Relaxed structures: TaW3SSe7

In TaW3SSe7, every Ta atom was replaced by Nb or Mo. Each began in the structure of TaW3SSe7, and the atoms and the lattice relaxed within its symmetry.

TaW3SSe7 (Cm), relaxed in rev-vdW-DF2 (Quantum ESPRESSO):
{"group": "Cm", "cell": {"a": 26.48, "b": 3.323, "c": 5.754, "beta": 102.51}, "sites": [["S", "2a", 0.1851, 0, 0.851], ["Se", "2a", 0.0609, 0, 0.7277], ["Se", "2a", 0.0623, 0.5, 0.2279], ["Se", "2a", 0.1913, 0.5, 0.3571], ["Se", "2a", 0.3078, 0, 0.6446], ["Se", "2a", 0.3099, 0.5, 0.141], ["Se", "2a", 0.4391, 0.5, 0.2703], ["Se", "2a", 0.4413, 0, 0.7772], ["Ta", "2a", 0.3745, 0.5, 0.5489], ["W", "2a", 0.1266, 0, 0.4631], ["W", "2a", 0.1267, 0.5, 0.9556], ["W", "2a", 0.3745, 0, 0.0355]]}

NbW3SSe7 (Cm), relaxed in rev-vdW-DF2 (Quantum ESPRESSO):
{"group": "Cm", "cell": {"a": 26.474, "b": 3.323, "c": 5.754, "beta": 102.49}, "sites": [["Nb", "2a", 0.3744, 0.5, 0.5508], ["S", "2a", 0.1851, 0, 0.8508], ["Se", "2a", 0.0609, 0, 0.7276], ["Se", "2a", 0.0623, 0.5, 0.228], ["Se", "2a", 0.1914, 0.5, 0.3568], ["Se", "2a", 0.3075, 0, 0.6453], ["Se", "2a", 0.3101, 0.5, 0.141], ["Se", "2a", 0.4389, 0.5, 0.2697], ["Se", "2a", 0.4416, 0, 0.7783], ["W", "2a", 0.1267, 0.5, 0.9555], ["W", "2a", 0.1267, 0, 0.463], ["W", "2a", 0.3745, 0, 0.0332]]}

MoW3SSe7 (Cm), relaxed in r2SCAN+D3(BJ) (VASP):
{"group": "Cm", "cell": {"a": 26.598, "b": 3.283, "c": 5.685, "beta": 102.32}, "sites": [["Mo", "2a", 0.1255, 0, 0.7928], ["S", "2a", 0.3153, 0.5, 0.4824], ["Se", "2a", 0.0613, 0.5, 0.8945], ["Se", "2a", 0.0613, 0, 0.3946], ["Se", "2a", 0.1896, 0.5, 0.0232], ["Se", "2a", 0.1896, 0, 0.522], ["Se", "2a", 0.3092, 0, 0.976], ["Se", "2a", 0.4373, 0, 0.1036], ["Se", "2a", 0.4386, 0.5, 0.606], ["W", "2a", 0.1254, 0.5, 0.2909], ["W", "2a", 0.3734, 0.5, 0.2105], ["W", "2a", 0.3734, 0, 0.7035]]}

MoW3SSe7 (Cm), relaxed in rev-vdW-DF2 (Quantum ESPRESSO):
{"group": "Cm", "cell": {"a": 26.674, "b": 3.285, "c": 5.688, "beta": 102.28}, "sites": [["Mo", "2a", 0.3745, 0.5, 0.2074], ["S", "2a", 0.1852, 0, 0.5181], ["Se", "2a", 0.0609, 0, 0.3936], ["Se", "2a", 0.0622, 0.5, 0.896], ["Se", "2a", 0.1914, 0.5, 0.0245], ["Se", "2a", 0.3098, 0.5, 0.4771], ["Se", "2a", 0.3099, 0, 0.9767], ["Se", "2a", 0.4391, 0, 0.1062], ["Se", "2a", 0.4392, 0.5, 0.6055], ["W", "2a", 0.1266, 0, 0.7897], ["W", "2a", 0.1266, 0.5, 0.2964], ["W", "2a", 0.3746, 0, 0.7088]]}
